MgAgZn (P-6m2)

The starting structure is a calculated one from the Alexandria database (agm003158676).

Method
r2SCAN: meta-GGA DFT (our DFT code), gave the structure
HSE06: hybrid DFT (our DFT code), relaxed for itself
PBEsol: plane-wave DFT (our DFT code), relaxed for itself
RPA@r2SCAN: random-phase approximation (VASP), at the r2SCAN geometry

Computing times, on virtual CPUs of a shared AMD EPYC server
Method | k-points | One run
r2SCAN (our DFT code) | 10×10×13 | 27 s on 1 CPU
PBEsol (our DFT code) | 10×10×13 | 22 s on 1 CPU
LAK (VASP) | 10×10×13 | not given
HSE06 (our DFT code) | 8×8×11 | 35 s on 4 CPUs
RPA@r2SCAN (VASP) | n/a | not given
One run is the wall time to compute the 3-atom cell from scratch, at fixed geometry with those k-points, plus any analysis of its bands, orbitals and charges, which differs between methods. The RPA's time for a cell covers about twenty starts of its program, on the primitive cell and several k-meshes, which count as one run.

The RPA's numerical error is about 5 meV per atom in a crystal with a clear gap and 15 in one without, or at times three times that, so it doesn't resolve smaller differences. The Fermi velocity is from interpolated bands, which at times puts it 10 to 20% too low. HSE06 tends to make a metal's bands too wide and its moments too large, so a GGA is often nearer to measurement. The density of states is a broadened average over interpolated bands, and can be 20% or more from the value at the Fermi level itself.

Structure
data_MgAgZn
_symmetry_space_group_name_H-M 'P-6m2'
_symmetry_Int_Tables_number 187
_cell_length_a 4.498
_cell_length_b 4.498
_cell_length_c 2.969
_cell_angle_alpha 90
_cell_angle_beta 90
_cell_angle_gamma 120
loop_
_atom_site_label
_atom_site_fract_x
_atom_site_fract_y
_atom_site_fract_z
Mg1 0 0 0
Zn1 0.6667 0.3333 0.5
Ag1 0.3333 0.6667 0.5

Properties
Property | r2SCAN | HSE06 | PBEsol | RPA@r2SCAN
Formation energy (eV/atom) | −0.119 | −0.125 | −0.145 | −0.112
Volume per atom (Å³) | 17.34 | 17.90 | 17.02 | n/a
Bulk modulus (GPa) | n/a | 64 | 75 | n/a
Density of states at E_F (states/eV per atom) | 0.26 | 0.25 | 0.27 | n/a
Shear modulus (GPa) | n/a | 32 | 35 | n/a
Debye temperature from elasticity (K) | n/a | 292 | 301 | n/a
Highest phonon at Γ (cm⁻¹) | 203 | 195 | 205 | n/a
Mean Fermi velocity (10⁵ m/s) | 11.1 | 11.4 | 10.6 | n/a

It has no band gap in r2SCAN. It has none in HSE06 either.

Stability
At 0 K, r2SCAN finds no imaginary vibration at the zone centre.